Relaxed structures: MnFe4Al3

Films of MnFe4Al3 with (110) faces were cut to different thicknesses. Each has the bulk's composition, and bare surfaces. The in-plane lattice was held at the bulk's, and all atoms relaxed.

The (110) surface of MnFe4Al3 (P4/mmm), 4.0 Å film, spin-polarized, relaxed in PBEsol:
16
Lattice="11.3863 0 0 0 3.9671 0 0 0 14.9834" pbc="T T F"
Mn 0 1.984 5.862
Al 5.693 1.984 6.015
Al 2.725 1.984 6.204
Al 8.662 1.984 6.204
Fe 1.165 0 6.792
Fe 4.348 0 6.798
Fe 7.038 0 6.798
Fe 10.221 0 6.792
Fe 1.165 1.984 8.191
Fe 4.348 1.984 8.185
Fe 7.038 1.984 8.185
Fe 10.221 1.984 8.191
Al 2.725 0 8.78
Al 8.662 0 8.78
Al 5.693 0 8.968
Mn 0 0 9.121

The (110) surface of MnFe4Al3 (P4/mmm), 4.0 Å film, spin-polarized, relaxed in r2SCAN (doubtful):
16
Lattice="10.9544 0 0 0 4.2077 0 0 0 14.9834" pbc="T T F"
Mn 0 2.104 5.784
Al 2.762 2.104 6.021
Al 5.477 2.104 5.962
Al 8.193 2.104 6.021
Fe 4.154 0 6.742
Fe 6.801 0 6.742
Fe 1.352 0 6.81
Fe 9.602 0 6.81
Fe 1.352 2.104 8.174
Fe 4.154 2.104 8.241
Fe 6.801 2.104 8.241
Fe 9.602 2.104 8.174
Al 2.762 0 8.962
Al 5.477 0 9.022
Al 8.193 0 8.962
Mn 0 0 9.2

The (110) surface of MnFe4Al3 (P4/mmm), 6.0 Å film, spin-polarized, relaxed in PBEsol:
24
Lattice="11.3863 0 0 0 3.9671 0 0 0 16.9669" pbc="T T F"
Al 2.713 1.984 6.308
Al 5.693 1.984 6.342
Al 8.673 1.984 6.308
Fe 4.226 0 6.536
Fe 7.16 0 6.536
Mn 0 1.984 6.533
Fe 1.29 0 6.588
Fe 10.096 0 6.588
Mn 0 0 8.483
Al 2.758 0 8.483
Al 5.693 0 8.483
Al 8.628 0 8.483
Fe 1.302 1.984 8.483
Fe 4.211 1.984 8.483
Fe 7.175 1.984 8.483
Fe 10.084 1.984 8.483
Fe 1.29 0 10.379
Fe 4.226 0 10.43
Fe 7.16 0 10.43
Fe 10.096 0 10.379
Mn 0 1.984 10.433
Al 5.693 1.984 10.625
Al 2.713 1.984 10.659
Al 8.673 1.984 10.659

The (110) surface of MnFe4Al3 (P4/mmm), 6.0 Å film, spin-polarized, relaxed in r2SCAN (doubtful):
24
Lattice="10.9544 0 0 0 4.2077 0 0 0 16.9669" pbc="T T F"
Al 2.716 2.104 6.168
Al 5.477 2.104 6.152
Al 8.238 2.104 6.168
Fe 1.374 0 6.277
Fe 9.58 0 6.277
Mn 0 2.104 6.431
Fe 4.123 0 6.466
Fe 6.832 0 6.466
Mn 0 0 8.483
Al 2.628 0 8.483
Al 5.477 0 8.483
Al 8.326 0 8.483
Fe 1.437 2.104 8.483
Fe 4.061 2.104 8.483
Fe 6.893 2.104 8.483
Fe 9.518 2.104 8.483
Fe 4.123 0 10.501
Fe 6.832 0 10.501
Mn 0 2.104 10.536
Fe 1.374 0 10.69
Fe 9.58 0 10.69
Al 2.716 2.104 10.799
Al 5.477 2.104 10.815
Al 8.238 2.104 10.799

The (110) surface of MnFe4Al3 (P4/mmm), 7.9 Å film, spin-polarized, relaxed in PBEsol:
32
Lattice="11.3863 0 0 0 3.9671 0 0 0 18.9503" pbc="T T F"
Al 5.693 1.984 6.152
Al 2.689 1.984 6.255
Al 8.697 1.984 6.255
Mn 0 1.984 6.492
Fe 1.274 0 6.644
Fe 4.277 0 6.601
Fe 7.109 0 6.601
Fe 10.113 0 6.644
Fe 4.252 1.984 8.262
Fe 7.134 1.984 8.262
Fe 1.332 1.984 8.432
Fe 10.054 1.984 8.432
Mn 0 0 8.557
Al 2.803 0 8.555
Al 5.693 0 8.614
Al 8.583 0 8.555
Al 5.693 1.984 10.336
Mn 0 1.984 10.393
Al 2.803 1.984 10.395
Al 8.583 1.984 10.395
Fe 1.332 0 10.518
Fe 10.054 0 10.518
Fe 4.252 0 10.688
Fe 7.134 0 10.688
Fe 1.274 1.984 12.306
Fe 4.277 1.984 12.35
Fe 7.109 1.984 12.35
Fe 10.113 1.984 12.306
Mn 0 0 12.459
Al 2.689 0 12.695
Al 8.697 0 12.695
Al 5.693 0 12.799

The (110) surface of MnFe4Al3 (P4/mmm), 7.9 Å film, spin-polarized, relaxed in r2SCAN (doubtful):
32
Lattice="10.9544 0 0 0 4.2077 0 0 0 18.9503" pbc="T T F"
Al 2.767 2.104 5.688
Al 5.477 2.104 5.659
Al 8.188 2.104 5.688
Mn 0 2.104 5.876
Fe 4.168 0 6.443
Fe 6.787 0 6.443
Fe 1.567 0 6.491
Fe 9.388 0 6.491
Fe 4.188 2.104 7.909
Fe 6.766 2.104 7.909
Fe 1.512 2.104 7.952
Fe 9.442 2.104 7.952
Mn 0 0 8.608
Al 2.764 0 8.686
Al 5.477 0 8.678
Al 8.19 0 8.686
Mn 0 2.104 10.342
Al 2.764 2.104 10.264
Al 5.477 2.104 10.272
Al 8.19 2.104 10.264
Fe 1.512 0 10.998
Fe 4.188 0 11.041
Fe 6.766 0 11.041
Fe 9.442 0 10.998
Fe 1.567 2.104 12.459
Fe 4.168 2.104 12.507
Fe 6.787 2.104 12.507
Fe 9.388 2.104 12.459
Mn 0 0 13.075
Al 2.767 0 13.262
Al 5.477 0 13.292
Al 8.188 0 13.262

The (110) surface of MnFe4Al3 (P4/mmm), 9.9 Å film, spin-polarized, relaxed in PBEsol:
40
Lattice="11.3863 0 0 0 3.9671 0 0 0 20.9337" pbc="T T F"
Al 5.693 1.984 6.14
Al 2.677 1.984 6.265
Al 8.709 1.984 6.265
Mn 0 1.984 6.539
Fe 1.269 0 6.642
Fe 4.259 0 6.574
Fe 7.127 0 6.574
Fe 10.118 0 6.642
Fe 4.259 1.984 8.254
Fe 7.127 1.984 8.254
Mn 0 0 8.546
Al 2.801 0 8.526
Al 8.585 0 8.526
Fe 1.324 1.984 8.488
Fe 10.062 1.984 8.488
Al 5.693 0 8.562
Fe 1.361 0 10.467
Fe 4.254 0 10.467
Fe 7.133 0 10.467
Fe 10.025 0 10.467
Mn 0 1.984 10.467
Al 2.884 1.984 10.467
Al 5.693 1.984 10.467
Al 8.502 1.984 10.467
Mn 0 0 12.388
Al 2.801 0 12.408
Al 5.693 0 12.372
Al 8.585 0 12.408
Fe 1.324 1.984 12.446
Fe 10.062 1.984 12.446
Fe 4.259 1.984 12.679
Fe 7.127 1.984 12.679
Fe 1.269 0 14.292
Fe 10.118 0 14.292
Fe 4.259 0 14.359
Fe 7.127 0 14.359
Mn 0 1.984 14.394
Al 2.677 1.984 14.669
Al 8.709 1.984 14.669
Al 5.693 1.984 14.794
